Monoclinic Al2Ga2P3N from first principles

This crystal was built from Ga4P3As (Amm2; itself made from GaP by substitution) by replacing As by N, then making a 2 + 2 superlattice of Ga and Al (100) planes ({110} on the underlying cubic axes).

VASP relaxed the cell in LDA, with PBE PAW potentials (N, Al, P, Ga_d), a 520 eV cutoff, Gaussian smearing of 0.02 eV. A copy was also relaxed with the machine-learned potential PET-OMAD-S.

Computing times, on virtual CPUs of a shared server
Method | k-points | One run
LDA (VASP) | 4×4×4 | 3.2 min on 2 CPUs
PET-OMAD-S | n/a | under 1 s on 1 CPU
One run is the wall time to compute the 16-atom cell from scratch, at fixed geometry with those k-points, plus any analysis of its bands, orbitals and charges, which differs between methods.

The formation energy's elemental references include orthorhombic P.

data_Al2Ga2P3N
_symmetry_space_group_name_H-M 'Cm'
_symmetry_Int_Tables_number 8
_cell_length_a 10.345
_cell_length_b 7.315
_cell_length_c 7.539
_cell_angle_alpha 90
_cell_angle_beta 91.96
_cell_angle_gamma 90
loop_
_atom_site_label
_atom_site_fract_x
_atom_site_fract_y
_atom_site_fract_z
P1 0.8696 0 0.9973
P2 0.8736 0 0.4953
P3 0.1205 0.2611 0.2523
P4 0.1345 0.2398 0.7489
Al1 0.2612 0.2179 0.018
Ga1 0.2611 0.2232 0.4969
Al2 0.0013 0 0.249
Ga2 0.9938 0 0.7512
Al3 0.4632 0 0.2555
Ga3 0.516 0 0.6726
N1 0.3496 0 0.0585
N2 0.3785 0 0.4882

Band gap (eV): LDA gives 0.09
Formation energy (eV/atom): LDA gives −0.507, PET-OMAD-S gives −0.454
Volume per atom (Å³): LDA gives 17.82, PET-OMAD-S gives 18.20
Bulk modulus (GPa): PET-OMAD-S gives 81

The LDA gap is so narrow that the bands may be crossed or inverted. The tight-binding model GFN1-xTB disagrees on the volume per atom, giving 19.69 Å³.

At 0 K, PET-OMAD-S finds no imaginary vibration in a supercell of 64 atoms.